Relaxed structures: BeHg3S4

In BeHg3S4, every Be atom was replaced by Mg, Zn or Pb. Each began in the structure of BeHg3S4, and the atoms and the lattice relaxed within its symmetry.

BeHg3S4 (I-42m), relaxed in r2SCAN0+SOC:
{"group": "I-42m", "cell": {"a": 5.613, "c": 11.113}, "sites": [["Be", "2b", 0, 0, 0.5], ["Hg", "2a", 0, 0, 0], ["Hg", "4d", 0, 0.5, 0.25], ["S", "8i", 0.2181, 0.2181, 0.6108]]}

MgHg3S4 (I-42m), relaxed in HSE06:
{"group": "I-42m", "cell": {"a": 5.855, "c": 11.705}, "sites": [["Hg", "2a", 0, 0, 0], ["Hg", "4d", 0, 0.5, 0.25], ["Mg", "2b", 0, 0, 0.5], ["S", "8i", 0.2422, 0.2422, 0.6214]]}

MgHg3S4 (I-42m), relaxed in r2SCAN0+SOC:
{"group": "I-42m", "cell": {"a": 5.811, "c": 11.615}, "sites": [["Hg", "2a", 0, 0, 0], ["Hg", "4d", 0, 0.5, 0.25], ["Mg", "2b", 0, 0, 0.5], ["S", "8i", 0.2428, 0.2428, 0.6217]]}

ZnHg3S4 (I-42m), relaxed in HSE06:
{"group": "I-42m", "cell": {"a": 5.797, "c": 11.567}, "sites": [["Hg", "2a", 0, 0, 0], ["Hg", "4d", 0, 0.5, 0.25], ["S", "8i", 0.2349, 0.2349, 0.6182], ["Zn", "2b", 0, 0, 0.5]]}

ZnHg3S4 (I-42m), relaxed in r2SCAN0+SOC:
{"group": "I-42m", "cell": {"a": 5.749, "c": 11.467}, "sites": [["Hg", "2a", 0, 0, 0], ["Hg", "4d", 0, 0.5, 0.25], ["S", "8i", 0.2352, 0.2352, 0.6183], ["Zn", "2b", 0, 0, 0.5]]}

PbHg3S4 (I-42m), relaxed in PBEsol:
{"group": "I-42m", "cell": {"a": 6.046, "c": 11.998}, "sites": [["Hg", "2a", 0, 0, 0], ["Hg", "4d", 0, 0.5, 0.25], ["Pb", "2b", 0, 0, 0.5], ["S", "8i", 0.2309, 0.2309, 0.134]]}

PbHg3S4 (I-42m), relaxed in r2SCAN0+SOC:
{"group": "I-42m", "cell": {"a": 6.053, "c": 11.983}, "sites": [["Hg", "2a", 0, 0, 0], ["Hg", "4d", 0, 0.5, 0.25], ["Pb", "2b", 0, 0, 0.5], ["S", "8i", 0.2299, 0.2299, 0.1344]]}
